Relaxed structures: W

Films of W with (110) faces were cut to different thicknesses. Each has the bulk's composition, and bare surfaces. The in-plane lattice was held at the bulk's, and all atoms relaxed.

The (110) surface of W (Im-3m), 9.0 Å film, relaxed in PBEsol (Quantum ESPRESSO):
4
Lattice="2.7298 0 0 -0.9099 2.5737 0 0 0 19.7305" pbc="T T F"
W 0.91 1.287 6.586
W 0 0 8.744
W 0.91 1.287 10.987
W 0 0 13.145

The (110) surface of W (Im-3m), 13.5 Å film, relaxed in PBEsol (Quantum ESPRESSO):
6
Lattice="2.7298 0 0 -0.9099 2.5737 0 0 0 24.2176" pbc="T T F"
W 0.91 1.287 6.602
W 0 0 8.752
W 0.91 1.287 10.993
W 0 0 13.224
W 0.91 1.287 15.465
W 0 0 17.615
